Relaxed structures: La5Ga2

In La5Ga2, one Ga atom in 8 was replaced by Si, Cd or In. All runs used one cell of 28 atoms, in which the atoms and the lattice relaxed.

La5Ga2 (C2/c), relaxed in r2SCAN:
{"group": "C2/c", "cell": {"a": 10.614, "b": 15.293, "c": 6.829, "beta": 129.87}, "sites": [["Ga", "8f", 0.2346, 0.375, 0.2354], ["La", "4e", 0, 0.0004, 0.75], ["La", "4e", 0, 0.2414, 0.25], ["La", "4e", 0, 0.2432, 0.75], ["La", "8f", 0.1575, 0.4239, 0.6595]]}

La5Ga2 (C2/c), relaxed in PBEsol:
{"group": "C2/c", "cell": {"a": 10.377, "b": 15.04, "c": 6.698, "beta": 130.06}, "sites": [["Ga", "8f", 0.2352, 0.3757, 0.2356], ["La", "4e", 0, 0.0001, 0.75], ["La", "4e", 0, 0.2418, 0.25], ["La", "4e", 0, 0.2425, 0.75], ["La", "8f", 0.1601, 0.4215, 0.6607]]}

La5Ga2 (C2/c), relaxed in HSE06:
{"group": "C2/c", "cell": {"a": 10.674, "b": 15.356, "c": 6.854, "beta": 129.8}, "sites": [["Ga", "8f", 0.2341, 0.3747, 0.235], ["La", "4e", 0, 0.0007, 0.75], ["La", "4e", 0, 0.2407, 0.25], ["La", "4e", 0, 0.2429, 0.75], ["La", "8f", 0.1575, 0.4242, 0.6594]]}

Si substituting for Ga in La5Ga2 (C2/c), 1 in 8, relaxed in r2SCAN (doubtful: the cells may differ in a second way, such as a distortion that only some of them made, so their differences needn't come from the stated change):
28
Lattice="4.0742 7.7603 3.4124 3.9895 -7.6836 3.3391 8.1116 0.0117 -6.8078" pbc="T T T"
La 8.294 0.067 -5.117
La 10.899 -1.081 -3.441
Ga 10.252 2.024 -3.359
La 5.339 1.182 -3.294
La 12.098 -3.891 -1.802
La 8.115 -3.712 -1.725
La 7.891 0.009 -1.723
La 8.047 3.693 -1.7
La 12.189 4.119 -1.68
La 5.322 -1.152 -0.06
La 13.391 -1.11 -0.068
Ga 10.001 5.829 -0.061
Ga 6.16 -5.703 -0.04
Ga 2.169 -1.886 -0.049
Ga 10.229 -1.847 -0.05
La 10.878 1.228 -0.01
Si 5.927 1.896 0.02
Ga 14.028 1.971 -0.016
La 2.82 1.219 0.067
La 3.977 -4.054 1.62
La 8.046 3.776 1.609
La 8.102 -3.673 1.682
La 8.206 0.076 1.65
La 4.123 3.982 1.721
Ga 5.922 -1.926 3.293
La 5.285 1.191 3.315
La 10.869 -1.014 3.372
La 7.877 0.027 5.061

Si substituting for Ga in La5Ga2 (C2/c), 1 in 8, relaxed in PBEsol:
28
Lattice="3.9647 7.5445 3.3379 3.933 -7.5266 3.3346 7.9155 0.0149 -6.6936" pbc="T T T"
La 7.935 0.038 -5.028
La 10.612 -1.147 -3.361
Ga 10.004 1.921 -3.322
La 5.229 1.198 -3.22
La 11.838 -3.855 -1.678
La 7.927 -3.649 -1.698
La 7.868 0.014 -1.672
La 11.894 3.939 -1.679
La 7.861 3.631 -1.646
Ga 6.022 -5.612 -0.034
Ga 2.116 -1.841 -0.015
Ga 9.985 -1.828 0.004
La 5.229 -1.181 -0.009
La 13.116 -1.161 -0.025
La 2.74 1.23 0.038
La 10.607 1.205 -0.033
Si 5.803 1.831 -0.01
Ga 13.727 1.879 -0.023
Ga 9.77 5.679 -0.028
La 7.866 3.631 1.616
La 3.924 -3.903 1.659
La 7.933 -3.658 1.667
La 7.852 0.015 1.651
La 4.007 3.879 1.664
La 5.218 1.186 3.201
Ga 5.811 -1.894 3.339
La 10.593 -1.103 3.348
La 7.896 0.02 4.999

Si substituting for Ga in La5Ga2 (C2/c), 1 in 8, relaxed in HSE06 (doubtful: the cells may differ in a second way, such as a distortion that only some of them made, so their differences needn't come from the stated change):
28
Lattice="4.101 7.8098 3.4065 3.9983 -7.7363 3.3628 8.1368 0.0342 -6.8133" pbc="T T T"
La 8.362 0.088 -5.13
La 10.944 -1.064 -3.404
Ga 10.299 2.063 -3.384
La 5.353 1.202 -3.281
La 12.162 -3.905 -1.819
La 8.153 -3.707 -1.703
La 7.864 0.025 -1.721
La 8.058 3.703 -1.727
La 12.222 4.177 -1.67
Ga 10.037 5.874 -0.062
Ga 6.19 -5.718 -0.044
Ga 2.181 -1.906 -0.046
Ga 10.273 -1.857 -0.041
La 5.335 -1.149 -0.038
La 13.432 -1.089 -0.006
La 10.926 1.244 -0.002
Si 5.94 1.915 0.026
Ga 14.083 2.011 -0.022
La 2.839 1.219 0.078
La 3.977 -4.102 1.606
La 8.283 0.077 1.645
La 8.092 3.785 1.582
La 8.123 -3.685 1.715
La 4.161 4.031 1.723
Ga 5.938 -1.941 3.294
La 5.298 1.192 3.331
La 10.926 -0.993 3.422
La 7.855 0.016 5.061

Cd substituting for Ga in La5Ga2 (C2/c), 1 in 8, relaxed in r2SCAN (doubtful: the cells may differ in a second way, such as a distortion that only some of them made, so their differences needn't come from the stated change):
28
Lattice="4.0226 7.7158 3.4418 4.1256 -7.7455 3.3867 8.1561 -0.0788 -6.8378" pbc="T T T"
La 8.401 -0.093 -5.118
La 10.947 -1.281 -3.5
Ga 10.331 1.807 -3.363
La 12.262 -4.126 -1.758
La 8.219 3.699 -1.777
La 8.13 -3.815 -1.667
La 7.998 -0.113 -1.722
La 12.184 3.918 -1.652
La 9.453 -6.651 -0.104
Ga 10.342 -2.043 -0.071
La 2.772 1.1 -0.055
Ga 2.183 -2.008 -0.02
La 5.334 -1.183 -0.039
La 13.48 -1.217 -0.041
La 10.944 1.07 -0.025
Ga 14.105 1.885 0.041
Cd 5.989 2.013 0.042
Ga 10.027 5.748 -0.025
Ga 6.313 -5.899 0.074
La 4.138 -4.045 1.681
La 8.08 -3.658 1.694
La 8.235 3.722 1.739
La 8.438 -0.042 1.752
La 3.933 4.055 1.812
La 10.948 -1.317 3.343
Ga 5.952 -1.926 3.4
La 5.345 1.16 3.471
La 7.906 -0.026 5.145

Cd substituting for Ga in La5Ga2 (C2/c), 1 in 8, relaxed in PBEsol:
28
Lattice="3.9548 7.5207 3.3679 4.0213 -7.543 3.3398 7.9986 -0.047 -6.7345" pbc="T T T"
La 8.016 -0.067 -5.065
La 10.701 -1.263 -3.404
Ga 10.109 1.781 -3.391
La 12.026 -3.949 -1.723
La 7.998 -3.71 -1.698
La 8.031 -0.081 -1.721
La 8.053 3.63 -1.731
La 11.925 3.819 -1.694
La 9.283 -6.389 -0.101
Ga 6.158 -5.742 0.022
Ga 10.122 -1.959 -0.045
Ga 2.114 -1.927 0.003
La 5.274 -1.201 -0.03
La 13.253 -1.218 -0.021
La 2.665 1.134 -0.005
La 10.696 1.115 0.038
Ga 13.843 1.839 -0.014
Cd 5.877 1.947 0.003
Ga 9.857 5.636 -0.019
La 6.686 6.234 0.007
La 7.898 -3.588 1.629
La 4.019 -3.919 1.678
La 8.073 -0.032 1.688
La 8.073 3.669 1.711
La 3.885 3.935 1.714
Ga 5.839 -1.841 3.331
La 5.249 1.2 3.447
La 7.923 -0.023 5.017

Cd substituting for Ga in La5Ga2 (C2/c), 1 in 8, relaxed in HSE06 (doubtful: the cells may differ in a second way, such as a distortion that only some of them made, so their differences needn't come from the stated change):
28
Lattice="4.0413 7.7678 3.4303 4.1376 -7.8138 3.4199 8.1904 -0.0558 -6.8638" pbc="T T T"
La 8.487 -0.067 -5.128
La 10.996 -1.28 -3.501
Ga 10.379 1.837 -3.37
La 12.292 -4.167 -1.761
La 8.255 3.717 -1.809
La 7.973 -0.109 -1.725
La 8.144 -3.827 -1.638
La 12.256 3.986 -1.647
La 9.469 -6.707 -0.125
Ga 10.393 -2.055 -0.055
La 2.796 1.112 -0.099
La 11.007 1.077 -0.098
Ga 2.203 -2.022 -0.007
La 5.344 -1.184 -0.028
La 13.527 -1.221 -0.03
Ga 14.154 1.91 0.022
Cd 6.002 2.028 0.019
Ga 10.057 5.787 -0.029
Ga 6.335 -5.918 0.102
La 4.154 -4.08 1.686
La 8.136 -3.654 1.734
La 8.251 3.718 1.711
La 8.536 -0.03 1.762
La 3.936 4.088 1.834
Ga 5.969 -1.969 3.443
La 10.999 -1.315 3.365
La 5.358 1.137 3.437
La 7.901 -0.031 5.167

In substituting for Ga in La5Ga2 (C2/c), 1 in 8, relaxed in r2SCAN (doubtful: the cells may differ in a second way, such as a distortion that only some of them made, so their differences needn't come from the stated change):
28
Lattice="4.0395 7.6974 3.4385 4.1351 -7.7247 3.3869 8.1933 -0.0729 -6.8476" pbc="T T T"
La 8.389 -0.098 -5.15
La 10.99 -1.264 -3.503
La 5.378 1.113 -3.439
Ga 10.363 1.817 -3.392
La 12.296 -4.103 -1.772
La 8.285 3.738 -1.775
La 8.18 -3.841 -1.687
La 8.117 -0.112 -1.717
La 12.241 3.903 -1.659
Ga 10.372 -2.027 -0.059
La 5.357 -1.214 -0.068
La 13.534 -1.211 -0.07
Ga 2.182 -2.015 0
La 2.778 1.095 -0.031
La 10.988 1.077 -0.027
Ga 14.162 1.866 0.023
In 6.029 2.015 0.024
Ga 10.093 5.762 -0.025
Ga 6.333 -5.897 0.057
La 4.142 -4.078 1.692
La 8.083 -3.641 1.663
La 8.375 -0.01 1.753
La 8.288 3.779 1.757
La 3.945 4.04 1.799
La 10.984 -1.311 3.329
Ga 5.953 -1.916 3.385
La 5.359 1.185 3.446
La 7.953 -0.056 5.136

In substituting for Ga in La5Ga2 (C2/c), 1 in 8, relaxed in PBEsol:
28
Lattice="3.9663 7.5344 3.3705 4.0237 -7.5497 3.3372 8.0098 -0.0444 -6.7314" pbc="T T T"
La 8.056 -0.075 -5.06
La 10.714 -1.242 -3.406
Ga 10.117 1.797 -3.376
La 12.017 -3.958 -1.725
La 8.017 -3.719 -1.693
La 8.023 -0.068 -1.698
La 8.096 3.679 -1.739
La 11.972 3.822 -1.672
La 9.303 -6.396 -0.066
La 5.27 -1.227 -0.061
Ga 6.165 -5.751 0.025
Ga 2.116 -1.941 0.002
Ga 10.131 -1.944 -0.043
La 13.265 -1.207 -0.034
La 2.673 1.132 -0.001
La 10.714 1.127 0.016
Ga 13.868 1.83 -0.004
In 5.896 1.962 0.004
Ga 9.891 5.655 -0.012
La 6.703 6.248 -0.012
La 7.9 -3.579 1.616
La 4.025 -3.942 1.688
La 8.077 -0.027 1.703
La 8.1 3.692 1.728
La 3.867 3.952 1.73
Ga 5.831 -1.839 3.33
La 5.257 1.216 3.405
La 7.933 -0.033 5.025

In substituting for Ga in La5Ga2 (C2/c), 1 in 8, relaxed in HSE06 (doubtful: the cells may differ in a second way, such as a distortion that only some of them made, so their differences needn't come from the stated change):
28
Lattice="4.0684 7.7489 3.4241 4.1419 -7.781 3.41 8.237 -0.0446 -6.8658" pbc="T T T"
La 8.473 -0.053 -5.159
La 11.054 -1.244 -3.513
La 5.404 1.129 -3.464
Ga 10.423 1.862 -3.397
La 12.346 -4.117 -1.785
La 8.317 3.742 -1.797
La 8.215 -3.841 -1.671
La 8.108 -0.107 -1.729
La 12.319 3.997 -1.659
La 5.377 -1.212 -0.053
La 13.593 -1.196 -0.064
La 2.806 1.102 -0.068
La 11.063 1.096 -0.059
Ga 2.201 -2.024 0.012
Ga 10.427 -2.025 -0.045
Ga 14.227 1.91 -0.002
In 6.05 2.022 0.011
Ga 10.128 5.802 -0.037
Ga 6.362 -5.897 0.063
La 4.15 -4.124 1.682
La 8.14 -3.639 1.702
La 8.466 0.018 1.749
La 8.31 3.79 1.722
La 3.975 4.064 1.811
La 11.035 -1.282 3.33
Ga 5.975 -1.954 3.408
La 5.379 1.168 3.426
La 7.941 -0.063 5.143
